Relaxed structures: MoAl5

In MoAl5, every Mo atom was replaced by V or Cr. Each began in the structure of MoAl5, and the atoms and the lattice relaxed within its symmetry.

MoAl5 (P6322), relaxed in SCAN+rVV10 (VASP):
{"group": "P6_322", "cell": {"a": 4.861, "c": 8.827}, "sites": [["Al", "2b", 0, 0, 0.25], ["Al", "2d", "1/3", "2/3", 0.75], ["Al", "6g", 0, 0.3367, 0.5], ["Mo", "2c", "1/3", "2/3", 0.25]]}

MoAl5 (P6322), relaxed in TPSS (VASP):
{"group": "P6_322", "cell": {"a": 4.885, "c": 8.85}, "sites": [["Al", "2b", 0, 0, 0.25], ["Al", "2d", "1/3", "2/3", 0.75], ["Al", "6g", 0, 0.3374, 0.5], ["Mo", "2c", "1/3", "2/3", 0.25]]}

VAl5 (P6322), relaxed in r2SCAN (VASP):
{"group": "P6_322", "cell": {"a": 4.858, "c": 8.767}, "sites": [["Al", "2b", 0, 0, 0.25], ["Al", "2d", "1/3", "2/3", 0.75], ["Al", "6g", 0, 0.3404, 0.5], ["V", "2c", "1/3", "2/3", 0.25]]}

VAl5 (P6322), relaxed in PBEsol (VASP):
{"group": "P6_322", "cell": {"a": 4.875, "c": 8.766}, "sites": [["Al", "2b", 0, 0, 0.25], ["Al", "2d", "1/3", "2/3", 0.75], ["Al", "6g", 0, 0.3421, 0.5], ["V", "2c", "1/3", "2/3", 0.25]]}

VAl5 (P6322), relaxed in LDA (Quantum ESPRESSO):
{"group": "P6_322", "cell": {"a": 4.831, "c": 8.686}, "sites": [["Al", "2b", 0, 0, 0.25], ["Al", "2d", "1/3", "2/3", 0.75], ["Al", "6g", 0, 0.3422, 0.5], ["V", "2c", "1/3", "2/3", 0.25]]}

VAl5 (P6322), relaxed in SCAN+rVV10 (VASP):
{"group": "P6_322", "cell": {"a": 4.866, "c": 8.738}, "sites": [["Al", "2b", 0, 0, 0.25], ["Al", "2d", "1/3", "2/3", 0.75], ["Al", "6g", 0, 0.3427, 0.5], ["V", "2c", "1/3", "2/3", 0.25]]}

CrAl5 (P6322), relaxed in r2SCAN (VASP):
{"group": "P6_322", "cell": {"a": 4.776, "c": 8.691}, "sites": [["Al", "2b", 0, 0, 0.25], ["Al", "2d", "1/3", "2/3", 0.75], ["Al", "6g", 0, 0.3405, 0.5], ["Cr", "2c", "1/3", "2/3", 0.25]]}

CrAl5 (P6322), relaxed in PBEsol (VASP):
{"group": "P6_322", "cell": {"a": 4.794, "c": 8.7}, "sites": [["Al", "2b", 0, 0, 0.25], ["Al", "2d", "1/3", "2/3", 0.75], ["Al", "6g", 0, 0.3415, 0.5], ["Cr", "2c", "1/3", "2/3", 0.25]]}

CrAl5 (P6322), relaxed in LDA (Quantum ESPRESSO):
{"group": "P6_322", "cell": {"a": 4.752, "c": 8.615}, "sites": [["Al", "2b", 0, 0, 0.25], ["Al", "2d", "1/3", "2/3", 0.75], ["Al", "6g", 0, 0.3418, 0.5], ["Cr", "2c", "1/3", "2/3", 0.25]]}

CrAl5 (P6322), relaxed in SCAN+rVV10 (VASP):
{"group": "P6_322", "cell": {"a": 4.774, "c": 8.684}, "sites": [["Al", "2b", 0, 0, 0.25], ["Al", "2d", "1/3", "2/3", 0.75], ["Al", "6g", 0, 0.3408, 0.5], ["Cr", "2c", "1/3", "2/3", 0.25]]}

CrAl5 (P6322), relaxed in TPSS (VASP):
{"group": "P6_322", "cell": {"a": 4.796, "c": 8.714}, "sites": [["Al", "2b", 0, 0, 0.25], ["Al", "2d", "1/3", "2/3", 0.75], ["Al", "6g", 0, 0.341, 0.5], ["Cr", "2c", "1/3", "2/3", 0.25]]}

CrAl5 (P6322), held on the lattice of MoAl5, relaxed in r2SCAN (VASP):
{"group": "P6_322", "cell": {"a": 4.87, "c": 8.826}, "sites": [["Al", "2b", 0, 0, 0.25], ["Al", "2d", "1/3", "2/3", 0.75], ["Al", "6g", 0, 0.3418, 0.5], ["Cr", "2c", "1/3", "2/3", 0.25]]}

CrAl5 (P6322), held on the lattice of MoAl5, relaxed in PBEsol (VASP):
{"group": "P6_322", "cell": {"a": 4.88, "c": 8.827}, "sites": [["Al", "2b", 0, 0, 0.25], ["Al", "2d", "1/3", "2/3", 0.75], ["Al", "6g", 0, 0.3428, 0.5], ["Cr", "2c", "1/3", "2/3", 0.25]]}

CrAl5 (P6322), held on the lattice of MoAl5, relaxed in LDA (Quantum ESPRESSO):
{"group": "P6_322", "cell": {"a": 4.841, "c": 8.75}, "sites": [["Al", "2b", 0, 0, 0.25], ["Al", "2d", "1/3", "2/3", 0.75], ["Al", "6g", 0, 0.3432, 0.5], ["Cr", "2c", "1/3", "2/3", 0.25]]}

CrAl5 (P6322), held on the lattice of MoAl5, relaxed in SCAN+rVV10 (VASP):
{"group": "P6_322", "cell": {"a": 4.861, "c": 8.827}, "sites": [["Al", "2b", 0, 0, 0.25], ["Al", "2d", "1/3", "2/3", 0.75], ["Al", "6g", 0, 0.3419, 0.5], ["Cr", "2c", "1/3", "2/3", 0.25]]}
